Relaxed structures from a DFT study of N on F's site in MgF2 (P42/mnm)

They can include metastable forms and reference structures, such as a clean host or a free molecule. Learned potentials proposed many of the starting structures, and made any amorphous part.

A periodic cell (F51Mg26N, charge -2), relaxed in r2SCAN:
78
Lattice="9.2388 0 -3.0447 0 4.6194 -9.1341 4.6194 9.2388 0" pbc="T T T"
F 8.351 10.14 -10.689
Mg 11.544 11.608 -10.654
F 10.108 12.883 -10.737
F 8.315 5.502 -10.631
Mg 6.888 6.851 -10.646
F 10.113 8.326 -10.621
Mg 9.237 4.606 -9.153
Mg 0.209 4.647 -9.134
Mg 3.803 4.987 -9.13
N 1.867 5.649 -9.13
F 5.921 6.029 -9.131
F 7.798 7.83 -9.125
F 3.197 8.046 -9.137
Mg 9.218 9.233 -9.138
Mg 4.64 9.269 -9.122
F 6.083 10.579 -9.131
F 10.658 10.597 -9.142
F 7.913 12.317 -9.129
F 12.408 12.487 -9.093
F 10.633 5.99 -9.046
Mg 2.248 6.88 -7.656
F 8.331 5.54 -7.615
Mg 6.853 6.869 -7.625
F 5.517 8.332 -7.579
F 10.118 8.3 -7.615
F 8.342 10.138 -7.597
F 3.762 10.235 -7.594
F 12.957 10.182 -7.603
Mg 6.932 11.537 -7.596
Mg 11.497 11.567 -7.618
F 5.477 3.639 -7.521
F 5.394 12.718 -7.507
F 3.937 5.772 -7.326
F 7.827 3.246 -6.09
F 3.196 3.25 -6.078
Mg 9.247 4.636 -6.106
F 10.682 6.002 -6.088
F 7.819 7.844 -6.11
F 3.139 7.928 -6.076
Mg 9.246 9.218 -6.103
Mg 4.589 9.255 -6.083
F 6.084 10.566 -6.056
F 10.676 10.589 -6.08
Mg 4.693 4.583 -6.049
F 6.148 5.937 -6.016
Mg 2.333 2.314 -4.557
Mg 6.999 2.286 -4.574
F 0.884 3.685 -4.571
F 10.112 3.706 -4.612
F 8.399 5.57 -4.553
Mg 2.331 6.927 -4.583
Mg 6.962 6.937 -4.558
Mg 11.607 6.943 -4.565
F 5.495 8.278 -4.588
F 10.135 8.265 -4.608
F 12.988 10.135 -4.601
F 8.385 10.159 -4.599
F 5.528 3.633 -4.525
F 3.779 5.555 -4.534
F 6.137 1.331 -3.115
F 1.413 1.369 -3.133
F 3.153 3.305 -3.061
F 6.104 5.939 -3.073
F 10.702 5.983 -3.062
F 3.175 7.88 -3.083
F 7.817 7.882 -3.052
F 12.468 7.88 -3.058
Mg 9.322 9.211 -3.071
F 7.836 3.225 -3.03
Mg 4.636 4.595 -3.028
Mg 9.288 4.58 -3.047
Mg 4.644 9.229 -3.039
F 3.934 1.149 -1.798
F 5.406 8.093 -1.637
Mg 2.255 2.258 -1.475
F 5.541 3.698 -1.522
F 3.794 5.594 -1.545
Mg 6.947 6.912 -1.53

A periodic cell (F51Mg26N, atomic moments summing to 1.3 μB), relaxed in r2SCAN:
78
Lattice="9.2388 0 -3.0447 0 4.6194 -9.1341 4.6194 9.2388 0" pbc="T T T"
Mg 6.923 6.923 -10.658
F 10.166 8.343 -10.657
F 8.329 10.145 -10.657
F 10.14 12.942 -10.652
F 8.254 5.472 -10.639
Mg 11.521 11.519 -10.641
F 10.654 6.036 -9.172
Mg 4.624 4.629 -9.134
Mg 9.243 4.623 -9.145
N 1.318 5.947 -9.136
F 6.003 6.04 -9.128
F 7.846 7.831 -9.143
F 3.293 7.907 -9.135
Mg 9.233 9.234 -9.133
Mg 4.664 9.284 -9.134
F 10.631 10.628 -9.117
F 6.047 10.654 -9.134
F 12.448 12.45 -9.13
F 7.839 12.478 -9.133
F 5.533 3.716 -7.614
F 8.329 5.529 -7.619
F 3.725 5.55 -7.611
Mg 6.934 6.934 -7.614
Mg 2.392 7.013 -7.615
F 10.146 8.325 -7.616
F 5.554 8.353 -7.604
F 8.326 10.148 -7.614
F 3.719 10.156 -7.601
F 12.963 10.162 -7.603
Mg 6.941 11.561 -7.605
Mg 11.552 11.55 -7.607
F 5.483 12.885 -7.594
F 3.226 3.232 -6.087
F 7.845 3.212 -6.083
Mg 4.629 4.625 -6.091
Mg 9.233 4.613 -6.099
F 6.022 6.03 -6.091
F 10.632 6.006 -6.11
F 7.85 7.838 -6.093
F 3.245 7.866 -6.068
Mg 9.239 9.242 -6.092
Mg 4.643 9.26 -6.078
F 6.042 10.64 -6.081
F 10.621 10.65 -6.098
Mg 2.313 2.313 -4.562
Mg 6.922 2.3 -4.57
F 0.914 3.712 -4.573
F 5.547 3.723 -4.572
F 10.169 3.726 -4.573
F 3.72 5.541 -4.576
F 8.327 5.523 -4.574
Mg 2.308 6.928 -4.578
Mg 6.939 6.938 -4.571
Mg 11.522 6.902 -4.588
F 5.549 8.346 -4.558
F 10.141 8.322 -4.572
F 12.874 10.091 -4.586
F 8.33 10.151 -4.565
F 3.249 3.248 -3.07
Mg 4.644 4.645 -3.054
F 6.045 6.021 -3.054
F 3.21 7.831 -3.056
F 1.419 1.421 -3.009
F 6.004 1.407 -3.045
F 7.851 3.198 -3.048
Mg 9.229 4.609 -3.049
F 10.618 5.999 -3.047
F 7.847 7.846 -3.044
F 12.394 7.772 -3.046
Mg 13.745 9.126 -3.045
Mg 4.626 9.244 -3.035
Mg 9.243 9.238 -3.046
F 3.725 0.929 -1.524
Mg 2.394 2.394 -1.522
F 5.554 3.733 -1.531
F 3.721 5.538 -1.532
Mg 6.941 6.94 -1.526
F 5.483 8.264 -1.541

A periodic cell (F51Mg26N, charge +2), relaxed in r2SCAN:
78
Lattice="9.2388 0 -3.0447 0 4.6194 -9.1341 4.6194 9.2388 0" pbc="T T T"
F 8.367 5.536 -10.724
Mg 6.942 6.888 -10.653
F 10.107 8.23 -10.666
F 10.197 12.884 -10.664
F 8.311 10.143 -10.595
Mg 11.527 11.468 -10.612
Mg 9.243 4.604 -9.173
F 7.775 7.857 -9.164
F 6.023 10.697 -9.157
Mg 4.698 4.52 -9.117
F 5.976 6.031 -9.15
F 10.655 6.015 -9.138
Mg 9.216 9.212 -9.09
F 10.637 10.582 -9.094
F 7.88 12.451 -9.127
F 12.453 12.452 -9.134
Mg 4.659 9.376 -9.015
F 3.267 7.934 -8.916
F 0.94 3.779 -7.695
F 8.3 5.548 -7.69
F 3.676 5.559 -7.685
F 5.564 3.716 -7.583
Mg 11.485 6.894 -7.555
Mg 6.915 6.957 -7.613
F 10.106 8.283 -7.583
F 5.554 8.379 -7.564
F 8.297 10.136 -7.593
Mg 11.546 11.524 -7.594
Mg 6.953 11.575 -7.629
F 3.739 10.176 -7.508
F 12.989 10.171 -7.531
Mg 2.421 7.047 -7.416
Mg 9.118 4.638 -6.185
F 7.824 3.195 -6.066
F 3.24 3.274 -6.143
Mg 4.631 4.659 -6.12
F 10.611 5.894 -6.064
F 6.016 6.054 -6.084
F 7.842 7.823 -6.076
Mg 9.205 9.24 -6.075
F 10.595 10.631 -6.08
F 6.038 10.694 -6.078
Mg 4.677 9.273 -6.005
F 3.252 7.901 -5.93
Mg 2.366 2.398 -4.653
Mg 6.856 2.304 -4.567
F 10.05 3.46 -4.558
F 0.883 3.692 -4.573
F 5.537 3.765 -4.575
F 8.356 5.461 -4.563
F 3.711 5.586 -4.621
Mg 6.953 6.934 -4.563
F 10.145 8.277 -4.593
Mg 11.47 6.817 -4.543
F 5.589 8.402 -4.458
F 8.279 10.143 -4.498
F 12.807 10.054 -4.537
F 3.275 3.318 -3.21
Mg 4.644 4.763 -3.128
Mg 9.295 9.132 -3.069
Mg 13.698 9.104 -3.075
F 5.953 1.404 -3.016
F 7.766 3.221 -3.031
Mg 9.134 4.618 -2.957
F 10.623 5.884 -3.019
F 6.052 6.05 -3.007
F 3.189 7.715 -2.983
F 12.414 7.695 -3.043
F 7.894 7.784 -3.047
Mg 4.477 9.136 -2.999
F 1.196 1.598 -2.765
F 3.788 0.769 -1.521
Mg 3.506 2.598 -1.5
F 5.284 3.551 -1.5
F 3.683 5.431 -1.5
Mg 6.971 6.984 -1.51
F 5.546 8.398 -1.502
N 1.437 2.089 -1.392

A periodic cell (F51Mg26N, charge +4), relaxed in r2SCAN:
78
Lattice="9.2388 0 -3.0447 0 4.6194 -9.1341 4.6194 9.2388 0" pbc="T T T"
F 8.31 5.467 -10.757
Mg 7.1 6.943 -10.663
F 10.157 8.284 -10.713
F 10.084 12.992 -10.665
Mg 11.473 11.472 -10.606
F 8.246 10.141 -10.547
F 5.634 6.131 -9.436
Mg 9.273 4.596 -9.206
F 10.654 6.043 -9.234
F 7.861 12.527 -9.163
F 12.442 12.457 -9.156
F 3.464 7.83 -9.056
F 7.821 7.815 -9.132
Mg 9.242 9.221 -9.095
F 10.568 10.683 -9.072
F 5.979 10.788 -9.125
Mg 4.783 4.386 -8.952
Mg 4.649 9.445 -9.012
F 8.19 5.552 -7.796
F 0.936 3.773 -7.713
F 3.749 5.543 -7.673
Mg 11.442 6.851 -7.612
Mg 6.935 7.065 -7.557
F 10.124 8.296 -7.612
F 5.583 8.449 -7.571
F 8.281 10.138 -7.621
Mg 11.61 11.516 -7.579
Mg 6.956 11.591 -7.621
F 5.718 3.768 -7.459
Mg 2.526 7.104 -7.462
F 3.666 10.144 -7.497
F 12.976 10.147 -7.523
Mg 9.009 4.733 -6.273
F 3.328 3.282 -6.189
Mg 4.666 4.707 -6.065
F 10.545 5.862 -6.091
F 6.029 6.112 -6.081
Mg 9.22 9.271 -6.134
F 10.602 10.661 -6.077
F 7.949 3.15 -6.014
F 7.892 7.83 -6.04
Mg 4.705 9.317 -6
F 6.066 10.754 -6.034
F 3.308 7.88 -5.919
Mg 2.488 2.494 -4.667
F 10.205 8.267 -4.707
Mg 6.841 2.334 -4.59
F 0.916 3.731 -4.556
F 8.344 5.441 -4.563
F 3.631 5.494 -4.602
Mg 11.434 6.735 -4.579
F 5.554 3.796 -4.522
Mg 6.946 6.98 -4.545
F 5.598 8.428 -4.455
F 12.744 10.01 -4.526
F 8.32 10.138 -4.491
Mg 9.376 9.019 -3.222
F 7.887 3.139 -3.105
Mg 4.626 4.824 -3.092
F 12.296 7.67 -3.051
Mg 4.351 8.996 -3.052
Mg 13.63 8.981 -3.069
F 3.391 3.161 -3.019
F 10.537 5.917 -3.026
F 6.039 6.109 -3.033
F 3.147 7.586 -3.02
F 7.885 7.849 -2.999
Mg 9.059 4.695 -2.909
F 1.098 1.512 -2.784
F 5.684 1.53 -2.843
Mg 4.296 2.438 -1.488
F 5.598 3.816 -1.525
F 3.673 5.441 -1.482
Mg 6.921 6.983 -1.499
F 5.475 8.381 -1.538
N 1.273 1.652 -1.417
F 2.672 1.17 -1.303
F 1.376 2.999 -1.289

A periodic cell (F51Mg26N, charge -1, atomic moments summing to 0.6 μB), relaxed in r2SCAN:
78
Lattice="9.2388 0 -3.0447 0 4.6194 -9.1341 4.6194 9.2388 0" pbc="T T T"
Mg 6.93 6.922 -10.657
F 8.332 10.155 -10.673
F 8.194 5.445 -10.608
F 10.178 8.406 -10.619
Mg 11.554 11.559 -10.645
F 10.144 12.947 -10.643
Mg 9.246 4.63 -9.164
Mg 4.584 4.658 -9.131
N 1.36 5.988 -9.139
F 10.63 6.023 -9.068
F 5.995 6.052 -9.12
F 7.848 7.842 -9.134
F 3.3 7.916 -9.137
Mg 4.648 9.263 -9.129
Mg 9.236 9.257 -9.135
F 6.062 10.616 -9.134
F 10.63 10.658 -9.123
F 7.836 12.461 -9.132
F 12.453 12.453 -9.104
Mg 2.287 6.91 -7.65
F 5.531 3.717 -7.619
F 8.317 5.53 -7.616
F 3.772 5.552 -7.565
Mg 6.929 6.933 -7.612
F 5.566 8.356 -7.592
F 10.152 8.353 -7.61
F 12.938 10.142 -7.609
F 3.736 10.18 -7.597
F 8.325 10.154 -7.611
Mg 6.921 11.554 -7.605
Mg 11.55 11.556 -7.606
F 5.444 12.815 -7.565
F 3.228 3.225 -6.091
F 7.843 3.226 -6.086
Mg 4.636 4.622 -6.083
Mg 9.243 4.636 -6.107
F 6.046 6.015 -6.08
F 10.632 6.045 -6.101
F 3.226 7.844 -6.097
F 7.854 7.838 -6.088
Mg 4.619 9.24 -6.081
Mg 9.242 9.247 -6.092
F 6.049 10.61 -6.073
F 10.606 10.672 -6.102
Mg 2.318 2.321 -4.566
Mg 6.94 2.303 -4.569
F 0.911 3.717 -4.579
F 5.541 3.708 -4.568
F 10.181 3.787 -4.618
F 3.725 5.53 -4.558
F 8.336 5.533 -4.565
Mg 2.32 6.942 -4.581
Mg 6.94 6.929 -4.563
Mg 11.56 6.934 -4.581
F 5.527 8.312 -4.568
F 10.15 8.331 -4.574
F 12.817 10.061 -4.626
F 8.343 10.152 -4.574
F 1.4 1.394 -3.119
F 6.009 1.419 -3.055
Mg 9.28 4.59 -3.052
F 6.05 5.989 -3.064
F 3.214 7.835 -3.074
F 3.23 3.223 -3.05
F 7.855 3.211 -3.048
Mg 4.626 4.614 -3.039
F 10.641 6.034 -3.047
F 7.845 7.847 -3.048
F 12.431 7.823 -3.047
Mg 4.633 9.243 -3.023
Mg 9.255 9.241 -3.047
Mg 13.838 9.221 -3.048
F 3.773 0.931 -1.563
F 5.45 8.191 -1.574
Mg 2.288 2.29 -1.493
F 5.57 3.734 -1.53
F 3.74 5.557 -1.532
Mg 6.931 6.929 -1.53

A periodic cell (F51Mg26N, charge +3, atomic moments summing to 0.8 μB), relaxed in r2SCAN:
78
Lattice="9.2388 0 -3.0447 0 4.6194 -9.1341 4.6194 9.2388 0" pbc="T T T"
F 8.361 5.486 -10.748
Mg 7.113 6.948 -10.663
F 10.139 8.276 -10.719
F 10.213 12.936 -10.659
Mg 11.504 11.474 -10.603
F 8.222 10.098 -10.537
F 5.77 6.186 -9.325
Mg 9.281 4.588 -9.19
F 10.636 6.057 -9.21
Mg 4.648 4.463 -9.106
F 3.346 7.806 -9.121
F 7.845 7.818 -9.124
Mg 9.238 9.219 -9.069
F 10.598 10.63 -9.08
F 5.93 10.772 -9.134
F 7.888 12.374 -9.11
F 12.499 12.417 -9.143
Mg 4.595 9.414 -9.048
F 8.193 5.535 -7.795
F 0.975 3.777 -7.689
F 3.68 5.541 -7.695
F 5.629 3.779 -7.59
Mg 11.457 6.878 -7.601
Mg 6.872 7.009 -7.617
F 10.135 8.31 -7.575
F 5.539 8.431 -7.59
F 8.267 10.095 -7.576
Mg 6.942 11.539 -7.608
Mg 11.558 11.536 -7.593
Mg 2.476 7.086 -7.492
F 3.646 10.103 -7.511
F 12.972 10.159 -7.506
Mg 9.014 4.731 -6.263
F 3.291 3.254 -6.163
Mg 4.633 4.674 -6.123
F 10.53 5.924 -6.081
F 5.987 6.088 -6.102
F 7.865 7.787 -6.076
Mg 9.205 9.241 -6.07
F 10.586 10.66 -6.068
F 7.874 3.179 -6.045
Mg 4.675 9.303 -6.002
F 6.026 10.744 -6.018
F 3.284 7.876 -5.946
Mg 6.831 2.322 -4.567
Mg 2.456 2.463 -4.632
F 10.257 3.445 -4.595
F 5.536 3.796 -4.553
F 8.321 5.428 -4.574
F 3.625 5.506 -4.621
Mg 11.422 6.807 -4.558
Mg 6.921 6.941 -4.57
F 10.178 8.333 -4.58
F 0.929 3.75 -4.537
F 5.598 8.434 -4.453
F 8.268 10.125 -4.484
F 12.84 10.074 -4.498
F 7.88 3.174 -3.101
Mg 4.595 4.793 -3.106
Mg 13.692 9.005 -3.055
Mg 9.243 9.082 -3.067
F 3.367 3.176 -3.017
F 10.559 5.927 -3.022
F 5.984 6.108 -3.025
F 12.394 7.648 -3.049
F 3.155 7.662 -3
F 7.921 7.684 -3.047
Mg 4.415 9.061 -3.012
F 5.791 1.549 -2.875
Mg 9.073 4.713 -2.918
F 1.164 1.673 -2.762
F 3.604 0.636 -1.528
N 1.367 2.116 -1.463
Mg 4.251 2.365 -1.492
F 5.544 3.794 -1.516
F 3.633 5.455 -1.513
Mg 6.923 6.975 -1.499
F 5.558 8.453 -1.52

A periodic cell (F51Mg26N, charge +1, atomic moments summing to 0.7 μB), relaxed in r2SCAN:
78
Lattice="9.2388 0 -3.0447 0 4.6194 -9.1341 4.6194 9.2388 0" pbc="T T T"
F 10.094 8.406 -10.652
F 8.303 10.146 -10.662
F 10.192 12.9 -10.745
F 8.344 5.505 -10.644
Mg 6.938 6.907 -10.647
Mg 11.556 11.491 -10.644
Mg 4.7 4.518 -9.28
F 10.685 6.084 -9.158
F 7.909 12.4 -9.161
Mg 9.263 4.626 -9.122
N 1.625 5.775 -9.137
F 5.967 6.006 -9.101
F 7.839 7.821 -9.126
F 3.264 7.886 -9.075
Mg 4.679 9.262 -9.103
Mg 9.186 9.27 -9.117
F 6.048 10.646 -9.123
F 10.612 10.657 -9.108
F 12.426 12.476 -9.122
Mg 4.574 13.703 -9.086
F 2.78 5.428 -8.258
F 5.449 3.793 -7.612
F 8.343 5.521 -7.607
Mg 6.949 6.919 -7.605
F 5.561 8.33 -7.584
F 10.179 8.331 -7.639
F 3.714 10.108 -7.562
F 8.338 10.151 -7.585
F 12.982 10.164 -7.586
Mg 6.959 11.547 -7.607
Mg 11.562 11.549 -7.607
F 5.495 12.852 -7.55
Mg 2.304 7.259 -7.497
F 7.826 3.227 -6.083
F 3.253 3.282 -6.11
Mg 9.256 4.598 -6.088
F 5.971 6.013 -6.108
F 10.665 5.987 -6.091
F 7.858 7.826 -6.095
Mg 9.271 9.225 -6.103
F 6.08 10.645 -6.075
F 10.655 10.661 -6.081
F 3.333 7.829 -6.018
Mg 4.7 9.272 -6.046
Mg 4.77 4.486 -5.926
Mg 2.339 2.319 -4.567
F 0.935 3.715 -4.568
F 3.763 5.503 -4.572
F 8.318 5.522 -4.598
Mg 6.945 6.94 -4.575
Mg 11.55 6.891 -4.566
F 10.174 8.308 -4.601
F 8.369 10.168 -4.594
F 8.411 0.893 -4.513
Mg 7.003 2.258 -4.536
F 10.169 3.695 -4.542
Mg 2.344 6.914 -4.526
F 5.577 8.348 -4.541
F 5.613 3.658 -4.45
F 3.269 3.26 -3.082
Mg 9.193 4.65 -3.066
F 6.043 6.018 -3.061
F 7.865 7.837 -3.055
Mg 9.267 9.226 -3.106
F 1.452 1.417 -3.023
F 6.074 1.35 -3.039
F 7.88 3.19 -3.019
Mg 4.665 4.636 -2.993
F 10.639 5.98 -3.048
F 3.249 7.828 -3.023
F 12.448 7.751 -3.035
Mg 4.666 9.241 -3.02
F 3.794 0.923 -1.575
Mg 2.429 2.395 -1.562
F 5.547 3.696 -1.489
F 3.732 5.512 -1.494
Mg 6.942 6.921 -1.541
F 5.53 8.271 -1.518

A periodic cell (F127Mg64N, charge -2), relaxed in r2SCAN:
192
Lattice="-9.2388 -9.2388 0 9.2388 -9.2388 0 0 -9.2388 12.1788" pbc="T T T"
F -1.424 -15.241 0.002
Mg 0.001 -13.861 -0.001
Mg 4.651 -13.807 0.001
F -3.212 -12.5 0.001
F 1.391 -12.433 0
F -5.974 -10.79 0.001
F -1.399 -10.65 0.001
F 3.201 -10.608 0
F 7.854 -10.606 0
Mg -9.038 -9.211 0
Mg -0.027 -9.244 0
Mg 4.628 -9.242 0
Mg -5.508 -8.864 0.001
N -7.416 -8.167 0.002
F 1.399 -7.856 0
F -3.323 -7.818 0
F 6.002 -7.834 0.001
F -1.426 -6.054 0
F 3.217 -6.037 0
Mg -0.032 -4.653 0
Mg 4.619 -4.628 0.001
F 1.413 -3.311 0.001
F -3.183 -3.191 -0.001
Mg -2.286 -16.19 1.519
Mg 2.243 -16.192 1.472
F -3.715 -14.801 1.527
F 0.874 -14.719 1.549
F -5.534 -12.996 1.544
F -0.926 -12.924 1.529
F 3.756 -12.857 1.537
Mg -6.94 -11.585 1.526
Mg -2.355 -11.528 1.516
Mg 2.303 -11.54 1.523
Mg 6.974 -11.512 1.52
F 0.905 -10.139 1.528
F 5.524 -10.148 1.525
F -0.918 -8.333 1.522
F 3.704 -8.332 1.523
Mg -2.4 -6.991 1.511
Mg 2.303 -6.938 1.524
F 0.894 -5.563 1.523
F -3.694 -5.494 1.541
F -0.908 -3.72 1.528
F -0.947 -17.604 1.55
F -8.466 -10.388 1.631
F -3.73 -10.211 1.631
F -5.332 -8.093 1.802
Mg 0.019 -18.483 3.02
F -3.234 -17.075 3.05
Mg -0.007 -13.847 3.048
Mg 4.605 -13.847 3.034
F 6.028 -12.454 3.044
Mg 4.623 -9.242 3.043
F 1.398 -7.85 3.047
F -1.407 -6.029 3.033
Mg -0.01 -4.64 3.04
F 1.374 -17.074 3.136
F -1.415 -15.247 3.054
F 3.152 -15.156 3.073
Mg -4.611 -13.879 3.05
F -7.8 -12.543 3.081
F -3.198 -12.505 3.069
F 1.397 -12.44 3.056
F -6.04 -10.639 3.055
F -1.392 -10.649 3.064
F 3.204 -10.615 3.053
F 7.805 -10.622 3.087
Mg -4.566 -9.268 3.073
Mg -0.02 -9.236 3.05
F -3.122 -7.897 3.126
F 3.215 -6.036 3.055
Mg 2.328 -16.158 4.55
F 0.898 -19.419 4.578
F -0.917 -17.58 4.572
F 3.739 -17.559 4.606
Mg -2.301 -16.179 4.56
F -3.715 -14.79 4.58
F 0.9 -14.759 4.586
F 5.527 -14.771 4.564
F -5.51 -12.95 4.576
F 8.329 -12.958 4.567
F -0.902 -12.944 4.582
F 3.728 -12.918 4.58
Mg -6.925 -11.555 4.561
Mg -2.306 -11.561 4.568
Mg 6.925 -11.554 4.569
Mg 2.309 -11.543 4.572
F -3.71 -10.186 4.618
F 5.514 -10.158 4.569
F 0.909 -10.148 4.571
F -0.878 -8.316 4.595
F 3.71 -8.327 4.56
Mg -2.289 -6.92 4.578
Mg 2.302 -6.938 4.575
F 0.891 -5.556 4.57
F -1.399 -19.886 6.092
F 3.213 -19.872 6.091
Mg 0.008 -18.484 6.072
Mg 4.622 -18.475 6.098
F -3.207 -17.081 6.078
F 1.414 -17.086 6.085
F -6.025 -15.247 6.082
F -1.402 -15.249 6.08
F 3.214 -15.249 6.098
F 7.835 -15.248 6.099
Mg -4.616 -13.863 6.096
Mg 0.006 -13.859 6.094
Mg 4.621 -13.863 6.083
F -7.829 -12.468 6.089
F -3.203 -12.481 6.094
F 1.409 -12.466 6.092
F 6.032 -12.48 6.084
F -1.397 -10.646 6.088
F 3.212 -10.632 6.089
Mg 0.009 -9.243 6.107
Mg 4.621 -9.235 6.081
F -3.206 -7.843 6.101
F 1.414 -7.845 6.093
Mg 0.005 -4.62 6.085
F -0.903 -22.182 7.596
Mg -2.308 -20.8 7.612
Mg 2.311 -20.783 7.607
F -3.711 -19.424 7.561
F 0.909 -19.389 7.608
F -5.502 -17.557 7.573
F -0.877 -17.555 7.585
F 3.711 -17.567 7.619
Mg -6.911 -16.155 7.63
Mg -2.288 -16.159 7.601
Mg 2.304 -16.179 7.604
Mg 6.938 -16.178 7.62
F -8.34 -14.758 7.593
F -3.71 -14.77 7.614
F 0.893 -14.797 7.608
F 5.523 -14.79 7.599
F -0.907 -12.958 7.613
F 3.726 -12.95 7.603
F -5.508 -12.918 7.6
Mg -2.311 -11.554 7.61
Mg 2.313 -11.553 7.619
F -3.723 -10.159 7.61
F 0.899 -10.177 7.603
F -0.915 -8.338 7.609
F -7.863 -17.072 9.044
Mg -0.009 -23.084 9.131
F -3.199 -21.743 9.11
F 1.397 -21.679 9.123
F -1.391 -19.889 9.114
F 3.205 -19.854 9.127
Mg -4.566 -18.505 9.107
Mg -0.019 -18.477 9.129
Mg 4.625 -18.482 9.136
F -3.124 -17.133 9.053
F 1.4 -17.091 9.131
F 6.006 -17.075 9.131
F -1.405 -15.268 9.147
F 3.216 -15.275 9.126
F -6.084 -15.155 9.105
F 7.822 -15.245 9.126
Mg -0.008 -13.88 9.14
Mg 4.627 -13.879 9.129
Mg -4.629 -13.849 9.144
F -3.207 -12.453 9.134
F 1.44 -12.543 9.099
F -1.431 -10.619 9.093
F 3.2 -10.639 9.125
Mg 0.021 -9.242 9.161
F -5.333 -17.333 10.379
F -3.728 -19.448 10.547
F 0.775 -10.388 10.547
F 0.874 -23.957 10.628
F 3.759 -22.096 10.641
F 8.294 -17.601 10.63
F -3.692 -14.732 10.639
F 3.705 -12.996 10.636
F -0.926 -22.162 10.651
Mg -2.355 -20.766 10.663
Mg 2.304 -20.78 10.656
F 0.906 -19.378 10.652
F 5.525 -19.388 10.654
F -0.918 -17.573 10.657
F 3.706 -17.571 10.655
Mg -6.996 -16.191 10.708
Mg -2.397 -16.231 10.668
Mg 2.304 -16.178 10.656
Mg 6.953 -16.189 10.663
F 0.895 -14.802 10.657
F 5.523 -14.8 10.653
F -0.906 -12.959 10.651
Mg 2.3 -11.585 10.654
Mg -2.263 -11.512 10.658
F 3.215 -24.276 12.177
